Relaxed structures: AlB2

In AlB2, one Al atom in 18 was replaced by Zr, Rh or Hf. All runs used one cell of 54 atoms, in which the atoms and the lattice relaxed.

AlB2 (P6/mmm), relaxed in BEEF-vdW (VASP):
{"group": "P6/mmm", "cell": {"a": 3.001, "c": 3.275}, "sites": [["Al", "1a", 0, 0, 0], ["B", "2d", "1/3", "2/3", 0.5]]}

Zr substituting for Al in AlB2 (P6/mmm), 1 in 18, relaxed in r2SCAN (our DFT code):
{"group": "R-3m", "cell": {"a": 8.985, "c": 19.931}, "sites": [["Al", "3b", 0, 0, 0.5], ["Al", "6c", 0, 0, 0.171], ["Al", "6c", 0, 0, 0.3354], ["Al", "18f", 0, 0.3299, 0], ["Al", "18g", 0, 0.3338, 0.5], ["B", "18h", 0.1097, 0.5549, 0.5783], ["B", "18h", 0.1098, 0.5549, 0.7546], ["B", "18h", 0.1103, 0.2206, 0.5815], ["B", "18h", 0.1104, 0.2208, 0.7489], ["B", "18h", 0.1109, 0.5555, 0.0846], ["B", "18h", 0.1109, 0.5555, 0.9185], ["Zr", "3a", 0, 0, 0]]}

Zr substituting for Al in AlB2 (P6/mmm), 1 in 18, relaxed in PBEsol (our DFT code):
{"group": "R-3m", "cell": {"a": 8.99, "c": 19.891}, "sites": [["Al", "3b", 0, 0, 0.5], ["Al", "6c", 0, 0, 0.1706], ["Al", "6c", 0, 0, 0.3352], ["Al", "18f", 0, 0.3298, 0], ["Al", "18g", 0, 0.3337, 0.5], ["B", "18h", 0.1099, 0.5549, 0.5787], ["B", "18h", 0.1099, 0.555, 0.7542], ["B", "18h", 0.1103, 0.2206, 0.5817], ["B", "18h", 0.1104, 0.2208, 0.7488], ["B", "18h", 0.1109, 0.5554, 0.0845], ["B", "18h", 0.1109, 0.5554, 0.9184], ["Zr", "3a", 0, 0, 0]]}

Zr substituting for Al in AlB2 (P6/mmm), 1 in 18, relaxed in BEEF-vdW (VASP):
{"group": "R-3m", "cell": {"a": 9.006, "c": 19.979}, "sites": [["Al", "3b", 0, 0, 0.5], ["Al", "6c", 0, 0, 0.171], ["Al", "6c", 0, 0, 0.3355], ["Al", "18f", 0, 0.3301, 0], ["Al", "18g", 0, 0.3336, 0.5], ["B", "18h", 0.1098, 0.5549, 0.5783], ["B", "18h", 0.1098, 0.5549, 0.7545], ["B", "18h", 0.1103, 0.2206, 0.5816], ["B", "18h", 0.1104, 0.2208, 0.7488], ["B", "18h", 0.1109, 0.5554, 0.0847], ["B", "18h", 0.1109, 0.5554, 0.9184], ["Zr", "3a", 0, 0, 0]]}

Zr substituting for Al in AlB2 (P6/mmm), 1 in 18, relaxed in r2SCAN+SOC (our DFT code):
{"group": "R-3m", "cell": {"a": 8.984, "c": 19.939}, "sites": [["Al", "3b", 0, 0, 0.5], ["Al", "6c", 0, 0, 0.171], ["Al", "6c", 0, 0, 0.3354], ["Al", "18f", 0, 0.3299, 0], ["Al", "18g", 0, 0.3338, 0.5], ["B", "18h", 0.1098, 0.5549, 0.5783], ["B", "18h", 0.1098, 0.5549, 0.7546], ["B", "18h", 0.1103, 0.2206, 0.5815], ["B", "18h", 0.1104, 0.2208, 0.7489], ["B", "18h", 0.1109, 0.5554, 0.9184], ["B", "18h", 0.1109, 0.5554, 0.0846], ["Zr", "3a", 0, 0, 0]]}

Zr substituting for Al in AlB2 (P6/mmm), 1 in 18, relaxed in HSE06 (our DFT code):
{"group": "R-3m", "cell": {"a": 8.978, "c": 19.917}, "sites": [["Al", "3b", 0, 0, 0.5], ["Al", "6c", 0, 0, 0.171], ["Al", "6c", 0, 0, 0.3355], ["Al", "18f", 0, 0.3298, 0], ["Al", "18g", 0, 0.3339, 0.5], ["B", "18h", 0.11, 0.555, 0.5784], ["B", "18h", 0.11, 0.555, 0.7545], ["B", "18h", 0.1103, 0.2205, 0.5815], ["B", "18h", 0.1104, 0.2208, 0.7488], ["B", "18h", 0.1109, 0.5555, 0.0846], ["B", "18h", 0.1109, 0.5555, 0.9185], ["Zr", "3a", 0, 0, 0]]}

Rh substituting for Al in AlB2 (P6/mmm), 1 in 18, relaxed in r2SCAN (our DFT code):
{"group": "R-3m", "cell": {"a": 8.993, "c": 19.541}, "sites": [["Al", "3b", 0, 0, 0.5], ["Al", "6c", 0, 0, 0.1679], ["Al", "6c", 0, 0, 0.3343], ["Al", "18f", 0, 0.3312, 0], ["Al", "18g", 0, 0.3325, 0.5], ["B", "18h", 0.11, 0.555, 0.2498], ["B", "18h", 0.1104, 0.5552, 0.4156], ["B", "18h", 0.1108, 0.5554, 0.7528], ["B", "18h", 0.1108, 0.5554, 0.0833], ["B", "18h", 0.111, 0.5555, 0.5815], ["B", "18h", 0.1111, 0.2221, 0.2504], ["Rh", "3a", 0, 0, 0]]}

Rh substituting for Al in AlB2 (P6/mmm), 1 in 18, relaxed in PBEsol (our DFT code):
{"group": "R-3m", "cell": {"a": 9.003, "c": 19.505}, "sites": [["Al", "3b", 0, 0, 0.5], ["Al", "6c", 0, 0, 0.1677], ["Al", "6c", 0, 0, 0.3341], ["Al", "18f", 0, 0.3315, 0], ["Al", "18g", 0, 0.3327, 0.5], ["B", "18h", 0.1101, 0.555, 0.2499], ["B", "18h", 0.1104, 0.5552, 0.4157], ["B", "18h", 0.1109, 0.5554, 0.0832], ["B", "18h", 0.111, 0.2219, 0.9152], ["B", "18h", 0.1111, 0.2221, 0.2504], ["B", "18h", 0.1111, 0.2222, 0.0856], ["Rh", "3a", 0, 0, 0]]}

Rh substituting for Al in AlB2 (P6/mmm), 1 in 18, relaxed in BEEF-vdW (VASP):
{"group": "R-3m", "cell": {"a": 9.019, "c": 19.595}, "sites": [["Al", "3b", 0, 0, 0.5], ["Al", "6c", 0, 0, 0.1681], ["Al", "6c", 0, 0, 0.3343], ["Al", "18f", 0, 0.331, 0], ["Al", "18g", 0, 0.3325, 0.5], ["B", "18h", 0.1102, 0.5551, 0.2499], ["B", "18h", 0.1105, 0.5552, 0.4156], ["B", "18h", 0.1108, 0.5554, 0.7528], ["B", "18h", 0.1108, 0.5554, 0.0833], ["B", "18h", 0.111, 0.5555, 0.5812], ["B", "18h", 0.1111, 0.2221, 0.2505], ["Rh", "3a", 0, 0, 0]]}

Rh substituting for Al in AlB2 (P6/mmm), 1 in 18, relaxed in r2SCAN+SOC (our DFT code):
{"group": "R-3m", "cell": {"a": 8.993, "c": 19.542}, "sites": [["Al", "3b", 0, 0, 0.5], ["Al", "6c", 0, 0, 0.1679], ["Al", "6c", 0, 0, 0.3343], ["Al", "18f", 0, 0.3312, 0], ["Al", "18g", 0, 0.3325, 0.5], ["B", "18h", 0.11, 0.555, 0.2498], ["B", "18h", 0.1104, 0.5552, 0.4156], ["B", "18h", 0.1108, 0.5554, 0.0833], ["B", "18h", 0.1108, 0.5554, 0.7528], ["B", "18h", 0.111, 0.5555, 0.5815], ["B", "18h", 0.1111, 0.2222, 0.2504], ["Rh", "3a", 0, 0, 0]]}

Rh substituting for Al in AlB2 (P6/mmm), 1 in 18, relaxed in HSE06 (our DFT code):
{"group": "R-3m", "cell": {"a": 8.987, "c": 19.532}, "sites": [["Al", "3b", 0, 0, 0.5], ["Al", "6c", 0, 0, 0.1676], ["Al", "6c", 0, 0, 0.3341], ["Al", "18f", 0, 0.3317, 0], ["Al", "18g", 0, 0.3325, 0.5], ["B", "18h", 0.11, 0.555, 0.2497], ["B", "18h", 0.1103, 0.5552, 0.4157], ["B", "18h", 0.1108, 0.5554, 0.0832], ["B", "18h", 0.1109, 0.2219, 0.9153], ["B", "18h", 0.1109, 0.5555, 0.7526], ["B", "18h", 0.1111, 0.2221, 0.2502], ["Rh", "3a", 0, 0, 0]]}

Hf substituting for Al in AlB2 (P6/mmm), 1 in 18, relaxed in r2SCAN (our DFT code):
{"group": "R-3m", "cell": {"a": 8.978, "c": 19.91}, "sites": [["Al", "3b", 0, 0, 0.5], ["Al", "6c", 0, 0, 0.1708], ["Al", "6c", 0, 0, 0.3353], ["Al", "18f", 0, 0.3298, 0], ["Al", "18g", 0, 0.334, 0.5], ["B", "18h", 0.1101, 0.555, 0.579], ["B", "18h", 0.1101, 0.555, 0.7539], ["B", "18h", 0.1104, 0.2208, 0.5818], ["B", "18h", 0.1105, 0.221, 0.7488], ["B", "18h", 0.1109, 0.5554, 0.0845], ["B", "18h", 0.1109, 0.5554, 0.9184], ["Hf", "3a", 0, 0, 0]]}

Hf substituting for Al in AlB2 (P6/mmm), 1 in 18, relaxed in PBEsol (our DFT code):
{"group": "R-3m", "cell": {"a": 8.985, "c": 19.868}, "sites": [["Al", "3b", 0, 0, 0.5], ["Al", "6c", 0, 0, 0.1704], ["Al", "6c", 0, 0, 0.3351], ["Al", "18f", 0, 0.3301, 0], ["Al", "18g", 0, 0.3338, 0.5], ["B", "18h", 0.1102, 0.5551, 0.7535], ["B", "18h", 0.1102, 0.5551, 0.5794], ["B", "18h", 0.1104, 0.2207, 0.582], ["B", "18h", 0.1105, 0.2209, 0.7488], ["B", "18h", 0.1109, 0.5554, 0.0844], ["B", "18h", 0.1109, 0.5554, 0.9183], ["Hf", "3a", 0, 0, 0]]}

Hf substituting for Al in AlB2 (P6/mmm), 1 in 18, relaxed in BEEF-vdW (VASP):
{"group": "R-3m", "cell": {"a": 9.001, "c": 19.963}, "sites": [["Al", "3b", 0, 0, 0.5], ["Al", "6c", 0, 0, 0.1708], ["Al", "6c", 0, 0, 0.3353], ["Al", "18f", 0, 0.3304, 0], ["Al", "18g", 0, 0.3338, 0.5], ["B", "18h", 0.11, 0.555, 0.7538], ["B", "18h", 0.11, 0.555, 0.579], ["B", "18h", 0.1104, 0.2207, 0.5819], ["B", "18h", 0.1105, 0.2209, 0.7488], ["B", "18h", 0.1109, 0.5554, 0.9184], ["B", "18h", 0.1109, 0.5554, 0.0846], ["Hf", "3a", 0, 0, 0]]}

Hf substituting for Al in AlB2 (P6/mmm), 1 in 18, relaxed in r2SCAN+SOC (our DFT code):
{"group": "R-3m", "cell": {"a": 8.978, "c": 19.909}, "sites": [["Al", "3b", 0, 0, 0.5], ["Al", "6c", 0, 0, 0.1708], ["Al", "6c", 0, 0, 0.3352], ["Al", "18f", 0, 0.33, 0], ["Al", "18g", 0, 0.334, 0.5], ["B", "18h", 0.1101, 0.555, 0.5791], ["B", "18h", 0.1101, 0.555, 0.7538], ["B", "18h", 0.1104, 0.2208, 0.5818], ["B", "18h", 0.1105, 0.221, 0.7489], ["B", "18h", 0.1108, 0.5554, 0.9184], ["B", "18h", 0.1109, 0.5554, 0.0845], ["Hf", "3a", 0, 0, 0]]}

Hf substituting for Al in AlB2 (P6/mmm), 1 in 18, relaxed in HSE06 (our DFT code):
{"group": "R-3m", "cell": {"a": 8.973, "c": 19.915}, "sites": [["Al", "3b", 0, 0, 0.5], ["Al", "6c", 0, 0, 0.171], ["Al", "6c", 0, 0, 0.3354], ["Al", "18f", 0, 0.33, 0], ["Al", "18g", 0, 0.334, 0.5], ["B", "18h", 0.1102, 0.5551, 0.579], ["B", "18h", 0.1102, 0.5551, 0.7539], ["B", "18h", 0.1103, 0.2207, 0.5817], ["B", "18h", 0.1104, 0.2209, 0.7487], ["B", "18h", 0.1109, 0.5554, 0.0846], ["B", "18h", 0.1109, 0.5554, 0.9184], ["Hf", "3a", 0, 0, 0]]}
